Trigonal Sb2Al3P2As3 from first principles

This crystal was built from In2Al3P2As3 (R3m; itself made from AlAs by substitution) by replacing In by Sb.

How was it computed?
VASP relaxed the cell in PBE, with PBE PAW potentials (Al, P, As, Sb), a 450 eV cutoff, Gaussian smearing of 0.1 eV. A copy was also relaxed with the machine-learned potential MACE-MPA-0.

Computing times, on virtual CPUs of a shared server
Method | k-points | One run
PBE (VASP) | 9×9×9 | 3.2 min on 6 CPUs
r2SCAN (VASP) | 9×9×9 | 18 min on 6 CPUs
MACE-MPA-0 | n/a | under 1 s on 1 CPU
One run is the wall time to compute the 10-atom cell from scratch, at fixed geometry with those k-points, plus any analysis of its bands, orbitals and charges, which differs between methods.

A machine-learned potential finds that this structure, once disturbed, distorts and gains at least 87 meV per atom. The density of states is a broadened average over interpolated bands, and can be 20% or more from the value at the Fermi level itself. The formation energy's elemental references include orthorhombic P.

Where are the atoms?
The crystal is trigonal (R3m). Its primitive cell in extended XYZ format, in Å:
10
Lattice="-3.9927 0 0 1.9963 -3.4578 0 1.9963 1.1526 19.3369" pbc="T T T"
Al 0 0 0.207
Al 0 0 11.78
Al -1.996 -1.153 3.566
P 1.996 -1.153 18.919
P 0 0 14.231
As 0 -2.305 11.03
As -1.996 -1.153 6.139
As 0 0 2.803
Sb 1.996 -1.153 15.573
Sb 0 -2.305 7.602

What does the calculation predict?
Formation energy (eV/atom): PBE gives −0.114, MACE-MPA-0 gives −0.144
Volume per atom (Å³): PBE gives 26.70, MACE-MPA-0 gives 25.82
Density of states at E_F (states/eV per atom): PBE gives 0.24

It has no band gap in PBE, and the states at the Fermi level are mainly P p and As p.

What is known of its stability?
At 0 K, MACE-MPA-0 finds a vibration that is very soft or unstable.